Relaxed structures from a DFT study of ZnO (P63mc) with Mg on 6.25% of the Zn sites (2.6×10²¹ cm⁻³); periodic array of neutral dopants, at the undoped r2SCAN lattice

They can include metastable forms, forms that only their symmetry keeps from distorting, and reference structures, such as a clean host or a free molecule. Many lattices were held, and may come from another functional.

A doped cell (MgZn15O16), relaxed in r2SCAN on the undoped crystal's lattice:
{"group": "P3m1", "cell": {"a": 6.471, "c": 10.423}, "sites": [["Mg", "1c", "2/3", "1/3", 0.9993], ["O", "1b", "1/3", "2/3", 0.4394], ["O", "1b", "1/3", "2/3", 0.94], ["O", "1c", "2/3", "1/3", 0.1877], ["O", "1c", "2/3", "1/3", 0.6909], ["O", "3d", 0.1665, 0.333, 0.1896], ["O", "3d", 0.1667, 0.3334, 0.6896], ["O", "3d", 0.3338, 0.1669, 0.4398], ["O", "3d", 0.3355, 0.1677, 0.9401], ["Zn", "1b", "1/3", "2/3", 0.2492], ["Zn", "1b", "1/3", "2/3", 0.75], ["Zn", "1c", "2/3", "1/3", 0.5008], ["Zn", "3d", 0.1658, 0.3316, 0.9992], ["Zn", "3d", 0.1667, 0.3334, 0.4996], ["Zn", "3d", 0.3322, 0.1661, 0.7503], ["Zn", "3d", 0.3345, 0.1672, 0.2499]]}
